Relaxed structures: PbRuTeO6

One point defect at a time was put into PbRuTeO6: Pb interstitial; Li interstitial. The perfect cell has 27 atoms. Its lattice was held, and the atoms relaxed.

PbRuTeO6 (P312), spin-polarized, relaxed in r2SCAN:
{"group": "P312", "cell": {"a": 5.259, "c": 5.36}, "sites": [["O", "6l", 0.3845, 0.0059, 0.7039], ["Pb", "1a", 0, 0, 0], ["Ru", "1d", "1/3", "2/3", 0.5], ["Te", "1f", "2/3", "1/3", 0.5]]}

A neutral Pb interstitial in PbRuTeO6 (P312), 27-atom cell, spin-polarized, relaxed in PBEsol (doubtful: the result may have an error that comes from the set-up or the analysis):
28
Lattice="5.2634 0 5.3065 -2.6317 4.5582 5.3065 -2.6317 -4.5582 5.3065" pbc="T T T"
O -0.932 1.643 3.497
O -1.16 -1.777 3.808
O 1.915 0.139 3.917
Pb -0.094 -0.312 5.307
Pb 4.852 0.237 5.306
Pb -0.095 3.094 5.306
O -1.647 -2.806 6.695
O -2.102 0.141 6.697
O 0.973 -1.777 6.804
O 3.05 0.046 6.804
O 0.745 1.643 7.116
O -1.771 3.091 7.116
Ru -2.725 -1.465 7.675
Te -0.098 -2.987 7.96
Ru 2.537 -1.465 7.96
Te -2.722 1.572 7.96
Te 2.538 1.578 7.96
Ru -0.094 3.092 8.245
O -1.05 -1.467 8.804
O -3.562 -0.012 8.803
O 1.485 -2.665 9.115
O 2.026 0.046 9.115
O -1.173 1.75 9.223
O 1.606 2.829 9.224
Pb 0.223 0.237 10.613
O 0.837 -1.728 12.002
O 0.958 1.893 12.111
O -1.889 -0.014 12.423

A neutral Li interstitial in PbRuTeO6 (P312), 27-atom cell, spin-polarized, relaxed in PBEsol:
{"group": "R32", "cell": {"a": 9.116, "c": 15.919}, "sites": [["Li", "3b", 0, 0, 0.5], ["O", "18f", 0.0799, 0.2032, 0.5962], ["O", "18f", 0.0817, 0.2065, 0.2634], ["O", "18f", 0.0832, 0.2081, 0.9321], ["Pb", "9e", 0, 0.6493, 0.5], ["Ru", "3a", 0, 0, 0], ["Ru", "6c", 0, 0, 0.3314], ["Te", "9d", 0, 0.3353, 0]]}

A neutral Li interstitial in PbRuTeO6 (P312), 27-atom cell, spin-polarized, relaxed in r2SCAN:
{"group": "R32", "cell": {"a": 9.109, "c": 16.08}, "sites": [["Li", "3b", 0, 0, 0.5], ["O", "18f", 0.077, 0.206, 0.5968], ["O", "18f", 0.0801, 0.2094, 0.2642], ["O", "18f", 0.0816, 0.2121, 0.9328], ["Pb", "9e", 0, 0.6456, 0.5], ["Ru", "3a", 0, 0, 0], ["Ru", "6c", 0, 0, 0.3319], ["Te", "9d", 0, 0.3357, 0]]}
